Relaxed structures: Sn7C

Biaxial strain was applied to Sn7C in the (001) plane. Positive strain is tensile. Indices refer to the conventional cell of the ordered crystal (P-43m). The atoms and the rest of the lattice relaxed, so that the only stress is the imposed one.

Sn7C (P-43m), -1.5% biaxial strain in the (001) plane, relaxed in PBE:
{"group": "P-42m", "cell": {"a": 6.176, "c": 6.399}, "sites": [["C", "1d", 0.5, 0.5, 0], ["Sn", "1a", 0, 0, 0], ["Sn", "2f", 0, 0.5, 0.5], ["Sn", "4n", 0.2861, 0.2861, 0.7856]]}

Sn7C (P-43m), -3% biaxial strain in the (001) plane, relaxed in PBE:
{"group": "P-42m", "cell": {"a": 6.081, "c": 6.525}, "sites": [["C", "1d", 0.5, 0.5, 0], ["Sn", "1a", 0, 0, 0], ["Sn", "2f", 0, 0.5, 0.5], ["Sn", "4n", 0.2868, 0.2868, 0.7856]]}

Sn7C (P-43m), -4.5% biaxial strain in the (001) plane, relaxed in PBE:
{"group": "P-42m", "cell": {"a": 5.987, "c": 6.655}, "sites": [["C", "1d", 0.5, 0.5, 0], ["Sn", "1a", 0, 0, 0], ["Sn", "2f", 0, 0.5, 0.5], ["Sn", "4n", 0.2879, 0.2879, 0.7859]]}

Sn7C (P-43m), -4.5% biaxial strain in the (001) plane, other dimensions held, relaxed in PBE:
{"group": "P-42m", "cell": {"a": 5.987, "c": 6.27}, "sites": [["C", "1d", 0.5, 0.5, 0], ["Sn", "1a", 0, 0, 0], ["Sn", "2f", 0, 0.5, 0.5], ["Sn", "4n", 0.2861, 0.2861, 0.785]]}
